Relaxed structures: W3MoSe4Te4

In W3MoSe4Te4, one Se atom in 12 (site 3 of 4) was replaced by P or Br. All runs used one cell of 36 atoms, in which the atoms and the lattice relaxed.

W3MoSe4Te4 (P3m1), relaxed in PBE+D3(BJ) (VASP):
{"group": "P3m1", "cell": {"a": 3.386, "c": 26.523}, "sites": [["Mo", "1a", 0, 0, 0.6352], ["Se", "1a", 0, 0, 0.8092], ["Se", "1b", "1/3", "2/3", 0.0597], ["Se", "1b", "1/3", "2/3", 0.184], ["Se", "1b", "1/3", "2/3", 0.6964], ["Te", "1a", 0, 0, 0.3015], ["Te", "1a", 0, 0, 0.4428], ["Te", "1a", 0, 0, 0.9418], ["Te", "1b", "1/3", "2/3", 0.5646], ["W", "1a", 0, 0, 0.1218], ["W", "1b", "1/3", "2/3", 0.3721], ["W", "1b", "1/3", "2/3", 0.8708]]}

P substituting for Se (site 3 of 4) in W3MoSe4Te4 (P3m1), 1 in 12, relaxed in PBE+D3(BJ) (VASP):
{"group": "P31m", "cell": {"a": 5.871, "c": 26.196}, "sites": [["Mo", "3c", 0, 0.3333, 0.3629], ["P", "1a", 0, 0, 0.9393], ["Se", "1a", 0, 0, 0.3012], ["Se", "1a", 0, 0, 0.8175], ["Se", "2b", "1/3", "2/3", 0.3013], ["Se", "2b", "1/3", "2/3", 0.8197], ["Se", "2b", "1/3", "2/3", 0.9436], ["Se", "3c", 0, 0.334, 0.189], ["Te", "1a", 0, 0, 0.4345], ["Te", "2b", "1/3", "2/3", 0.4345], ["Te", "3c", 0, 0.3311, 0.0549], ["Te", "3c", 0, 0.3333, 0.5576], ["Te", "3c", 0, 0.3336, 0.7006], ["W", "1a", 0, 0, 0.1271], ["W", "1a", 0, 0, 0.6291], ["W", "2b", "1/3", "2/3", 0.1266], ["W", "2b", "1/3", "2/3", 0.629], ["W", "3c", 0, 0.3258, 0.8823]]}

Br substituting for Se (site 3 of 4) in W3MoSe4Te4 (P3m1), 1 in 12, spin-polarized, relaxed in PBE+D3(BJ) (VASP):
{"group": "P31m", "cell": {"a": 5.873, "c": 26.533}, "sites": [["Br", "1a", 0, 0, 0.9402], ["Mo", "3c", 0, 0.3334, 0.365], ["Se", "1a", 0, 0, 0.3039], ["Se", "1a", 0, 0, 0.8186], ["Se", "2b", "1/3", "2/3", 0.3039], ["Se", "2b", "1/3", "2/3", 0.8134], ["Se", "2b", "1/3", "2/3", 0.9409], ["Se", "3c", 0, 0.3336, 0.1912], ["Te", "1a", 0, 0, 0.4356], ["Te", "2b", "1/3", "2/3", 0.4356], ["Te", "3c", 0, 0.3328, 0.6984], ["Te", "3c", 0, 0.3332, 0.0587], ["Te", "3c", 0, 0.3335, 0.5572], ["W", "1a", 0, 0, 0.1297], ["W", "1a", 0, 0, 0.6277], ["W", "2b", "1/3", "2/3", 0.1296], ["W", "2b", "1/3", "2/3", 0.6279], ["W", "3c", 0, 0.3521, 0.877]]}
